Relaxed structures: CoAl6

The outermost plane of Al on both faces of a (001) film of CoAl6 was replaced by Ti, Cu or Ga. The film has 14 atoms in its cell. They relaxed, at the in-plane lattice that an earlier step gave it.

A (001) film of CoAl6, about 13 Å thick, relaxed in PBE:
14
Lattice="2.7879 0 0 -1.394 5.9789 0 0 0 25.0873" pbc="T T F"
Al 0 1.389 6.628
Al 0 5.378 7.758
Al 1.394 2.928 8.422
Co 0 0.96 9.452
Al 0 4.928 10.291
Al 1.394 2.326 11.025
Al 0 0.239 12.231
Al 0 3.877 12.856
Al 1.394 1.791 14.063
Al 1.394 5.167 14.796
Co 0 3.156 15.635
Al 1.394 1.189 16.665
Al 1.394 4.717 17.329
Al 0 2.727 18.46

A (001) film of CoAl6, about 13 Å thick, with Ti for the outermost Al, spin-polarized, relaxed in PBE:
14
Lattice="2.7879 0 0 -1.394 5.9789 0 0 0 24.8316" pbc="T T F"
Ti 0 1.714 6.61
Al 0 5.417 7.18
Al 1.394 3.312 8.377
Co 0 1.156 8.803
Al 0 5.25 9.985
Al 1.394 2.059 10.772
Al 0 0.27 12.419
Al 0 3.847 12.413
Al 1.394 2.058 14.06
Al 1.394 4.846 14.847
Co 0 2.961 16.028
Al 1.394 0.804 16.454
Al 1.394 4.678 17.652
Ti 0 2.403 18.222

A (001) film of CoAl6, about 13 Å thick, with Cu for the outermost Al, relaxed in PBE:
14
Lattice="2.7879 0 0 -1.394 5.9789 0 0 0 24.8316" pbc="T T F"
Cu 0 1.823 6.511
Al 1.394 0.097 7.594
Al 1.394 2.824 8.319
Co 0 0.822 9.607
Al 0 4.744 9.966
Al 1.394 2.353 10.983
Al 0 0.188 12.03
Al 0 3.929 12.801
Al 1.394 1.763 13.849
Al 1.394 5.351 14.865
Co 0 3.295 15.225
Al 1.394 1.293 16.513
Al 1.394 4.02 17.237
Cu 0 2.294 18.321

A (001) film of CoAl6, about 13 Å thick, with Ga for the outermost Al, relaxed in PBE:
14
Lattice="2.7879 0 0 -1.394 5.9789 0 0 0 24.8316" pbc="T T F"
Ga 0 1.384 6.371
Al 0 5.426 7.659
Al 1.394 2.856 8.281
Co 0 0.916 9.407
Al 0 4.862 10.172
Al 1.394 2.345 10.915
Al 0 0.233 12.067
Al 0 3.883 12.765
Al 1.394 1.771 13.917
Al 1.394 5.234 14.659
Co 0 3.201 15.425
Al 1.394 1.26 16.551
Al 1.394 4.669 17.173
Ga 0 2.732 18.46
